Relaxed structures: Ba3Mg3CdAu4

In Ba3Mg3CdAu4, every Mg atom was replaced by Li, Al or Ca. Each began in the structure of Ba3Mg3CdAu4, and the atoms and the lattice relaxed within its symmetry.

Ba3Mg3CdAu4 (Cm), relaxed in PBEsol (GPAW):
{"group": "Cm", "cell": {"a": 17.549, "b": 4.49, "c": 8.27, "beta": 117.67}, "sites": [["Au", "2a", 0.0038, 0.5, 0.2994], ["Au", "2a", 0.2214, 0, 0.2258], ["Au", "2a", 0.2752, 0.5, 0.7653], ["Au", "2a", 0.4999, 0, 0.7075], ["Ba", "2a", 0.1192, 0, 0.6236], ["Ba", "2a", 0.3818, 0.5, 0.3756], ["Ba", "2a", 0.4974, 0.5, 0.0001], ["Cd", "2a", 0.3226, 0, 0.0127], ["Mg", "2a", 0.178, 0.5, 0.3697], ["Mg", "2a", 0.1789, 0.5, 0.9899], ["Mg", "2a", 0.3218, 0, 0.6304]]}

Ba3Mg3CdAu4 (Cm), relaxed in LDA (Quantum ESPRESSO):
{"group": "Cm", "cell": {"a": 17.26, "b": 4.425, "c": 8.138, "beta": 117.62}, "sites": [["Au", "2a", 0.0001, 0.5, 0.7081], ["Au", "2a", 0.0036, 0.5, 0.2992], ["Au", "2a", 0.2211, 0, 0.2256], ["Au", "2a", 0.2755, 0.5, 0.7649], ["Ba", "2a", 0.1187, 0, 0.6226], ["Ba", "2a", 0.3824, 0.5, 0.3768], ["Ba", "2a", 0.4973, 0.5, 0.0003], ["Cd", "2a", 0.3223, 0, 0.0133], ["Mg", "2a", 0.1779, 0.5, 0.3696], ["Mg", "2a", 0.1792, 0.5, 0.9893], ["Mg", "2a", 0.322, 0, 0.6303]]}

Ba3Mg3CdAu4 (Cm), relaxed in r2SCAN (GPAW):
{"group": "Cm", "cell": {"a": 17.847, "b": 4.513, "c": 8.451, "beta": 117.97}, "sites": [["Au", "2a", 0.0055, 0.5, 0.2949], ["Au", "2a", 0.2216, 0, 0.2273], ["Au", "2a", 0.2746, 0.5, 0.7617], ["Au", "2a", 0.4992, 0, 0.7137], ["Ba", "2a", 0.1189, 0, 0.6253], ["Ba", "2a", 0.3823, 0.5, 0.3747], ["Ba", "2a", 0.497, 0.5, 0.9996], ["Cd", "2a", 0.322, 0, 0.0099], ["Mg", "2a", 0.1789, 0.5, 0.9945], ["Mg", "2a", 0.1797, 0.5, 0.3705], ["Mg", "2a", 0.3201, 0, 0.6281]]}

Ba3Li3CdAu4 (Cm), relaxed in r2SCAN (GPAW):
{"group": "Cm", "cell": {"a": 17.442, "b": 4.575, "c": 8.106, "beta": 115.87}, "sites": [["Au", "2a", 0.0021, 0.5, 0.6957], ["Au", "2a", 0.2153, 0, 0.2163], ["Au", "2a", 0.2834, 0.5, 0.7668], ["Au", "2a", 0.4989, 0, 0.3112], ["Ba", "2a", 0.1267, 0, 0.6174], ["Ba", "2a", 0.3725, 0.5, 0.3847], ["Ba", "2a", 0.4995, 0.5, 0.0036], ["Cd", "2a", 0.3227, 0, 0.0102], ["Li", "2a", 0.1745, 0.5, 0.3612], ["Li", "2a", 0.1809, 0.5, 0.9911], ["Li", "2a", 0.3237, 0, 0.6419]]}

Ba3Al3CdAu4 (Cm), relaxed in r2SCAN (GPAW):
{"group": "Cm", "cell": {"a": 17.158, "b": 4.49, "c": 8.19, "beta": 115.53}, "sites": [["Al", "2a", 0.1593, 0.5, 0.2985], ["Al", "2a", 0.1828, 0.5, 0.99], ["Al", "2a", 0.3137, 0, 0.0293], ["Au", "2a", 0.0202, 0.5, 0.7255], ["Au", "2a", 0.2103, 0, 0.2004], ["Au", "2a", 0.2839, 0.5, 0.8323], ["Au", "2a", 0.4914, 0, 0.2694], ["Ba", "2a", 0.1269, 0, 0.591], ["Ba", "2a", 0.3789, 0.5, 0.3997], ["Ba", "2a", 0.4954, 0.5, 0.9873], ["Cd", "2a", 0.3371, 0, 0.6767]]}

Ba3Ca3CdAu4 (Cm), relaxed in LDA (Quantum ESPRESSO):
{"group": "Cm", "cell": {"a": 18.427, "b": 4.371, "c": 8.81, "beta": 117.34}, "sites": [["Au", "2a", 0.0023, 0.5, 0.7165], ["Au", "2a", 0.2341, 0, 0.2329], ["Au", "2a", 0.2648, 0.5, 0.7564], ["Au", "2a", 0.4971, 0, 0.2849], ["Ba", "2a", 0.0057, 0, 0.9985], ["Ba", "2a", 0.1107, 0, 0.6425], ["Ba", "2a", 0.3935, 0.5, 0.3827], ["Ca", "2a", 0.1709, 0.5, 0.3565], ["Ca", "2a", 0.3159, 0, 0.0098], ["Ca", "2a", 0.3279, 0, 0.6261], ["Cd", "2a", 0.1772, 0.5, 0.9933]]}

Ba3Ca3CdAu4 (Cm), relaxed in r2SCAN (GPAW):
{"group": "Cm", "cell": {"a": 19.048, "b": 4.479, "c": 9.213, "beta": 117.06}, "sites": [["Au", "2a", 0.0001, 0.5, 0.7158], ["Au", "2a", 0.2363, 0, 0.2361], ["Au", "2a", 0.2643, 0.5, 0.7527], ["Au", "2a", 0.4954, 0, 0.2739], ["Ba", "2a", 0.0062, 0, 0.9981], ["Ba", "2a", 0.1123, 0, 0.6509], ["Ba", "2a", 0.3944, 0.5, 0.3794], ["Ca", "2a", 0.1717, 0.5, 0.3589], ["Ca", "2a", 0.3142, 0, 0.0062], ["Ca", "2a", 0.3269, 0, 0.6253], ["Cd", "2a", 0.1782, 0.5, 0.0027]]}

Ba3Li3CdAu4 (Cm), held on the lattice of Ba3Mg3CdAu4, relaxed in PBEsol (GPAW):
{"group": "Cm", "cell": {"a": 17.549, "b": 4.49, "c": 8.27, "beta": 117.66}, "sites": [["Au", "2a", 0.0017, 0.5, 0.694], ["Au", "2a", 0.217, 0, 0.2137], ["Au", "2a", 0.2823, 0.5, 0.7693], ["Au", "2a", 0.4991, 0, 0.3129], ["Ba", "2a", 0.1252, 0, 0.621], ["Ba", "2a", 0.3744, 0.5, 0.382], ["Ba", "2a", 0.4989, 0.5, 0.0035], ["Cd", "2a", 0.3235, 0, 0.0114], ["Li", "2a", 0.1761, 0.5, 0.3648], ["Li", "2a", 0.1799, 0.5, 0.9904], ["Li", "2a", 0.3219, 0, 0.637]]}

Ba3Li3CdAu4 (Cm), held on the lattice of Ba3Mg3CdAu4, relaxed in r2SCAN (GPAW):
{"group": "Cm", "cell": {"a": 17.843, "b": 4.514, "c": 8.449, "beta": 117.95}, "sites": [["Au", "2a", 0.0019, 0.5, 0.7004], ["Au", "2a", 0.217, 0, 0.2132], ["Au", "2a", 0.2823, 0.5, 0.7683], ["Au", "2a", 0.4994, 0, 0.3071], ["Ba", "2a", 0.1249, 0, 0.6211], ["Ba", "2a", 0.3743, 0.5, 0.3812], ["Ba", "2a", 0.4995, 0.5, 0.0037], ["Cd", "2a", 0.3229, 0, 0.0096], ["Li", "2a", 0.1777, 0.5, 0.366], ["Li", "2a", 0.1802, 0.5, 0.9936], ["Li", "2a", 0.3198, 0, 0.6359]]}
